Relaxed structures: MnFe2Pt2Ni5

In MnFe2Pt2Ni5, every Ni atom was replaced by Co or Pd. Each began in the structure of MnFe2Pt2Ni5, and the atoms and the lattice relaxed within its symmetry.

MnFe2Pt2Pd5 (P4mm), held on the lattice of MnFe2Pt2Ni5, spin-polarized, relaxed in PBEsol (GPAW):
{"group": "P4mm", "cell": {"a": 2.614, "c": 17.422}, "sites": [["Fe", "1a", 0, 0, 0.1997], ["Fe", "1a", 0, 0, 0.6046], ["Mn", "1a", 0, 0, 0.7964], ["Pd", "1b", 0.5, 0.5, 0.1062], ["Pd", "1b", 0.5, 0.5, 0.2934], ["Pd", "1b", 0.5, 0.5, 0.5114], ["Pd", "1b", 0.5, 0.5, 0.7009], ["Pd", "1b", 0.5, 0.5, 0.8882], ["Pt", "1a", 0, 0, 0.4023], ["Pt", "1a", 0, 0, 0.997]]}
